Relaxed structures: Pb4STe3

In Pb4STe3, a fraction x of the S atoms was replaced by Se. Every composition used one cell of 16 atoms with 2 of these sites, and the atoms and the lattice relaxed.

Pb4STe3 (P-1), relaxed in r2SCAN (VASP):
{"group": "P-1", "cell": {"a": 4.523, "b": 7.817, "c": 7.83, "alpha": 99.49, "beta": 106.79, "gamma": 90.01}, "sites": [["Pb", "2i", 0.1224, 0.8551, 0.2448], ["Pb", "2i", 0.3852, 0.6107, 0.7705], ["S", "1c", 0, 0.5, 0], ["Te", "1d", 0.5, 0, 0], ["Te", "2i", 0.2405, 0.248, 0.4809]]}

Pb4STe3 (P-1), relaxed in PBEsol (GPAW):
{"group": "P-1", "cell": {"a": 4.452, "b": 7.689, "c": 7.706, "alpha": 80.53, "beta": 73.22, "gamma": 90.0}, "sites": [["Pb", "2i", 0.1224, 0.8539, 0.7554], ["Pb", "2i", 0.3857, 0.6092, 0.2289], ["S", "1c", 0, 0.5, 0], ["Te", "1d", 0.5, 0, 0], ["Te", "2i", 0.2393, 0.2469, 0.5216]]}

Pb4STe3 (P-1), relaxed in LDA (CP2K):
{"group": "P-1", "cell": {"a": 4.401, "b": 7.594, "c": 7.612, "alpha": 80.58, "beta": 73.21, "gamma": 89.99}, "sites": [["Pb", "2i", 0.1224, 0.8538, 0.7555], ["Pb", "2i", 0.3858, 0.6091, 0.2289], ["S", "1c", 0, 0.5, 0], ["Te", "1d", 0.5, 0, 0], ["Te", "2i", 0.2393, 0.2471, 0.5215]]}

Pb8SeSTe6 (P-1), relaxed in PBEsol (GPAW):
{"group": "P-1", "cell": {"a": 7.739, "b": 8.924, "c": 8.926, "alpha": 119.89, "beta": 106.69, "gamma": 90.1}, "sites": [["Pb", "2i", 0.2317, 0.869, 0.2562], ["Pb", "2i", 0.2336, 0.3597, 0.7481], ["Pb", "2i", 0.2433, 0.8844, 0.7395], ["Pb", "2i", 0.2483, 0.3803, 0.2415], ["S", "1b", 0, 0, 0.5], ["Se", "1c", 0, 0.5, 0], ["Te", "1a", 0, 0, 0], ["Te", "1g", 0, 0.5, 0.5], ["Te", "2i", 0.4788, 0.7467, 0.9936], ["Te", "2i", 0.4857, 0.2472, 0.4952]]}

Pb8SeSTe6 (P-1), relaxed in LDA (CP2K):
{"group": "P-1", "cell": {"a": 7.644, "b": 8.816, "c": 8.817, "alpha": 119.87, "beta": 106.69, "gamma": 90.12}, "sites": [["Pb", "2i", 0.2316, 0.8687, 0.2562], ["Pb", "2i", 0.2333, 0.3596, 0.7482], ["Pb", "2i", 0.2433, 0.8844, 0.7394], ["Pb", "2i", 0.248, 0.3804, 0.2414], ["S", "1b", 0, 0, 0.5], ["Se", "1c", 0, 0.5, 0], ["Te", "1a", 0, 0, 0], ["Te", "1g", 0, 0.5, 0.5], ["Te", "2i", 0.479, 0.7466, 0.9937], ["Te", "2i", 0.4855, 0.247, 0.4952]]}

Pb4SeTe3 (P-1), relaxed in LDA (CP2K):
{"group": "P-1", "cell": {"a": 4.432, "b": 7.663, "c": 7.677, "alpha": 80.49, "beta": 73.23, "gamma": 89.99}, "sites": [["Pb", "2i", 0.1235, 0.8619, 0.7533], ["Pb", "2i", 0.382, 0.6149, 0.2362], ["Se", "1c", 0, 0.5, 0], ["Te", "1d", 0.5, 0, 0], ["Te", "2i", 0.2429, 0.2481, 0.5142]]}
